MoPt3Si5 (P3m1)

MoPt3Si5 was derived from MoNi3Si5 (P3m1; itself made from NiSi2 by substitution) by replacing Ni by Pt.

Method
Our DFT code relaxed the cell in r2SCAN, with our DFT code's soft PAW datasets, plane waves to 500 eV, Gaussian smearing of 0.1 eV. That geometry also served for the hybrid HSE06 (our DFT code). A copy was also relaxed with PBEsol (our DFT code) and the machine-learned potential PET-OMat-S.

Computing times, on virtual CPUs of a shared AMD EPYC server
Method | k-points | One run
r2SCAN (our DFT code) | 10×10×3 | 57 s on 1 CPU
r2SCAN (GPAW) | 10×10×3 | not given
PBEsol (our DFT code) | 10×10×3 | 31 s on 1 CPU
OFR2 (VASP) | 10×10×3 | not given
r2SCAN+rVV10 (our DFT code) | 10×10×3 | 38 s on 1 CPU
HSE06 (our DFT code) | 10×10×3 | 80 s on 6 CPUs
PET-OMat-S | n/a | under 1 s on 1 CPU
PBEsol+DMFT (w2dynamics) | 10×10×4 | not given
One run is the wall time to compute the 9-atom cell from scratch, at fixed geometry with those k-points, plus any analysis of its bands, orbitals and charges, which differs between methods. DMFT's k-points and times are for primitive cells, which can have fewer atoms, and one run covers its bands and all the iterations of its loop.

HSE06 tends to make a metal's bands too wide and its moments too large, so a GGA is often nearer to measurement. The density of states is a broadened average over interpolated bands, and can be 20% or more from the value at the Fermi level itself.

Properties
Method | Formation energy (eV/atom) | Volume per atom (Å³) | Bulk modulus (GPa) | Density of states at E_F (states/eV per atom)
r2SCAN | −0.328 | 16.25 | n/a | 0.44
HSE06 | n/a | n/a | n/a | 0.36
PBEsol | −0.373 | 16.14 | n/a | 0.51
PET-OMat-S | −0.325 | 16.60 | 151 | n/a

It has no band gap in r2SCAN. It has none in HSE06 either. Dynamical mean-field theory (PBEsol+DMFT in w2dynamics; U = 3.2 eV and J = 0.53 eV on Mo d) describes the paramagnet at 600 K. Such results depend on U and J. The paramagnet is a Fermi liquid. It has a mass enhancement of 1.1 and no large unscreened d moment.

Stability
At 0 K, PET-OMat-S finds a vibration that is very soft or unstable.

Structure
The crystal is trigonal (P3m1). Its primitive cell in POSCAR format:
MoPt3Si5
1.0
3.9518 0 0
-1.9759 3.4224 0
0 0 10.8146
Si Pt Mo
5 3 1
Direct
0 0 0.7789
0.3333 0.6667 0.5627
0.6667 0.3333 0.4193
0 0 0.2466
0.3333 0.6667 0.0905
0 0 0.0275
0.6667 0.3333 0.6456
0.3333 0.6667 0.3296
0.6667 0.3333 0.8993